Trigonal Ba2MgAu6Si from first principles

The starting structure is a calculated one from the Alexandria database (agm004926828).

How was it computed?
We optimised the atoms and lattice with plane-wave r2SCAN in our DFT code, keeping the symmetry. For comparison we relaxed it with PBEsol (our DFT code) and the machine-learned potential SevenNet-0.

Computing times, on virtual CPUs of a shared AMD EPYC server
Method | k-points | One run
r2SCAN (our DFT code) | 6×6×6 | 79 s on 1 CPU
r2SCAN (VASP) | 6×6×6 | not given
PBEsol (our DFT code) | 6×6×6 | 53 s on 1 CPU
HSE06 (our DFT code) | 6×6×6 | 66 s on 8 CPUs
HISS (our DFT code) | 6×6×6 | 58 s on 8 CPUs
SevenNet-0 | n/a | under 1 s on 1 CPU
One run is the wall time to compute the 10-atom cell from scratch, at fixed geometry with those k-points, plus any analysis of its bands, orbitals and charges, which differs between methods.

The density of states is a broadened average over interpolated bands, and can be 20% or more from the value at the Fermi level itself.

What does the calculation predict?
Property | Method and value
Formation energy (eV/atom) | r2SCAN gives −0.590, PBEsol gives −0.524, SevenNet-0 gives −0.627
Volume per atom (Å³) | r2SCAN gives 24.46, PBEsol gives 23.83, SevenNet-0 gives 25.56
Bulk modulus (GPa) | PBEsol gives 70, SevenNet-0 gives 64
Density of states at E_F (states/eV per atom) | r2SCAN gives 0.34, PBEsol gives 0.37
Shear modulus (GPa) | PBEsol gives 21, SevenNet-0 gives 16
Debye temperature from elasticity (K) | PBEsol gives 163, SevenNet-0 gives 146
Highest phonon at Γ (cm⁻¹) | PBEsol gives 366, SevenNet-0 gives 351

It has no band gap in r2SCAN. It has none in HSE06 or HISS either. With 8×8×8 k-points in place of 6×6×6, r2SCAN gives a density of states at E_F of 0.39 states/eV per atom.

What is known of its stability?
At 0 K, PBEsol finds no imaginary vibration at the zone centre.

Where are the atoms?
The crystal is trigonal, R-3m (No. 166, hexagonal axes), with a = 6.794 Å, c = 18.359 Å. Its sites are Mg 3a (0, 0, 0); Si 3b (0, 0, 1/2); Ba 6c (0, 0, 0.2858); Au 18h (0.1404, 0.2808, 0.1143).